LaAuSb (P63mc)

LaAuSb was built from LaPtSb (P63mc) by replacing Pt by Au.

Our DFT code relaxed the cell in r2SCAN, with our DFT code's soft PAW datasets, plane waves to 500 eV, Gaussian smearing of 0.1 eV. A copy was also relaxed with PBEsol (our DFT code).

Computing times, on virtual CPUs of a shared AMD EPYC server
Method | k-points | One run
r2SCAN (our DFT code) | 9×9×5 | 58 s on 1 CPU
PBEsol (our DFT code) | 9×9×5 | 39 s on 1 CPU
rSCAN (VASP) | 9×9×5 | not given
HSE06 (our DFT code) | 7×7×4 | 79 s on 4 CPUs
One run is the wall time to compute the 6-atom cell from scratch, at fixed geometry with those k-points, plus any analysis of its bands, orbitals and charges, which differs between methods.

The plasma energy is the unscreened one, from the bands' slopes on the Fermi surface, which was sampled on a fine grid of its own, and not on the k-mesh. It is not the plasmon's energy, which is shifted by transitions between bands. Among metals that have been measured, Drude fits to optical data mostly come within 10% of such values for simple and noble metals. They are up to about 40% lower for transition metals and their compounds, and lower still for strongly correlated ones. The mean over directions is a root mean square, and can be far from the value in any one direction: here the values in the basal plane and along c differ by a factor of up to 2.5. Spin-orbit coupling can matter with Au: in tests on metals with 5d elements, it lowered the plasma energy by 5% typically and 17% at most. The product ρλ of resistivity and mean free path follows from the Fermi surface alone, which was sampled on a fine grid of its own, and not on the k-mesh. It assumes one mean free path λ for all electrons, and gives neither ρ nor λ by itself. The smaller it is, the less resistivity a thin film's or wire's surfaces add. As a guide to real films it is rough: among metals that have been measured, fits to resistivity against thickness match it for some, and are larger for most, at times tenfold. The mean over directions is a harmonic one, and can be far from the value in any one direction: here the values in the basal plane and along c differ by a factor of up to 6.1. Spin-orbit coupling can matter with Au: in tests on W and Pt, it raised ρλ by 10 to 25%.

The crystal is hexagonal (P63mc). Its primitive cell in fractional coordinates:
a, b, c = 4.574, 4.574, 9.059 Å; α, β, γ = 90°, 90°, 120°
Sb 0.3333 0.6667 0.7714
Sb 0.6667 0.3333 0.2714
La 0 0 0.0053
La 0 0 0.5053
Au 0.3333 0.6667 0.2008
Au 0.6667 0.3333 0.7008

Property | r2SCAN | PBEsol
Formation energy (eV/atom) | −1.038 | −0.919
Volume per atom (Å³) | 27.35 | 26.21
Drude plasma energy (mean over directions), in eV | 2.63 | 2.49
Resistivity times mean free path, ρλ (mean over directions), in 10⁻¹⁶ Ω m² | 30.1 | 28.8

It has no band gap in r2SCAN. It has none in HSE06 either.

A sample of this composition has been made, with a cell that fits P63/mmc (Seibel et al., 2014).

At 0 K, PBEsol finds an imaginary vibration in a supercell of 108 atoms, which may only come from too few k-points, though PBEsol in the program VASP finds no imaginary vibration at the zone centre. N12 in the program VASP relaxes the crystal into a higher symmetry, or very nearly so.